Relaxed structures: GeSiC2

One point defect at a time was put into GeSiC2: Ge-on-C antisite (next to 1 Ge and 3 Si); C-on-Si antisite; C interstitial. The perfect cell has 28 atoms. Its lattice was held, and the atoms relaxed.

A neutral Ge-on-C antisite (next to 1 Ge and 3 Si) in GeSiC2 (R3m), 28-atom cell, relaxed in PBEsol (VASP):
{"group": "R3", "cell": {"a": 8.347, "c": 15.463}, "sites": [["C", "3a", 0, 0, 0.4491], ["C", "9b", 0.0411, 0.2295, 0.6113], ["C", "9b", 0.048, 0.2446, 0.1195], ["C", "9b", 0.138, 0.7162, 0.4465], ["C", "9b", 0.1443, 0.706, 0.9417], ["Ge", "3a", 0, 0, 0.0888], ["Ge", "3a", 0, 0, 0.9443], ["Ge", "9b", 0.0485, 0.2375, 0.7392], ["Ge", "9b", 0.1465, 0.7172, 0.0689], ["Si", "3a", 0, 0, 0.5713], ["Si", "9b", 0.0421, 0.2388, 0.2389], ["Si", "9b", 0.116, 0.7222, 0.5662]]}

A neutral C-on-Si antisite in GeSiC2 (R3m), 28-atom cell, relaxed in PBEsol (VASP):
{"group": "R3", "cell": {"a": 8.347, "c": 15.463}, "sites": [["C", "3a", 0, 0, 0.3717], ["C", "3a", 0, 0, 0.8934], ["C", "3a", 0, 0, 0.9987], ["C", "9b", 0.0411, 0.2102, 0.0336], ["C", "9b", 0.0451, 0.2379, 0.5433], ["C", "9b", 0.1418, 0.7133, 0.8786], ["C", "9b", 0.148, 0.719, 0.3733], ["Ge", "3a", 0, 0, 0.4997], ["Ge", "9b", 0.0461, 0.233, 0.1646], ["Ge", "9b", 0.1462, 0.7143, 0.5037], ["Si", "9b", 0.0536, 0.2435, 0.6653], ["Si", "9b", 0.1398, 0.7167, 0.9997]]}

A neutral C interstitial in GeSiC2 (R3m), 28-atom cell, spin-polarized, relaxed in PBEsol (VASP):
29
Lattice="-3.155 -3.643 -5.1542 -1.5775 4.5538 -5.1542 4.7324 -0.9108 -5.1542" pbc="T T T"
C -0.106 0.05 -13.679
C 1.048 -1.219 -11.33
C -1.728 -0.882 -10.91
C -0.041 1.789 -10.926
C 2.043 -0.576 -10.627
Si 1.539 -4.453 -10.371
Si -0.269 -1.94 -10.359
Si -1.624 0.915 -10.317
Si 1.613 1.129 -10.23
C -0.047 -1.822 -8.497
C -1.651 0.903 -8.432
C 1.521 0.984 -8.384
Ge -3.295 -0.05 -8.001
Ge -1.635 -2.715 -7.774
Ge 1.538 -2.728 -7.777
Ge -0.05 -0.007 -7.79
Ge 3.083 -0.007 -7.769
Ge -1.618 2.721 -7.711
Ge 1.511 2.789 -7.725
C -1.597 -2.657 -5.781
C 3.062 -0.071 -5.802
C 0.063 -0.007 -5.817
C -1.577 2.855 -5.757
Si 1.549 -0.954 -5.178
Si -0.087 1.804 -5.223
Si -1.415 -0.895 -5.093
C -0.073 1.749 -3.382
C 1.512 -0.907 -3.295
C -1.59 -0.932 -3.244
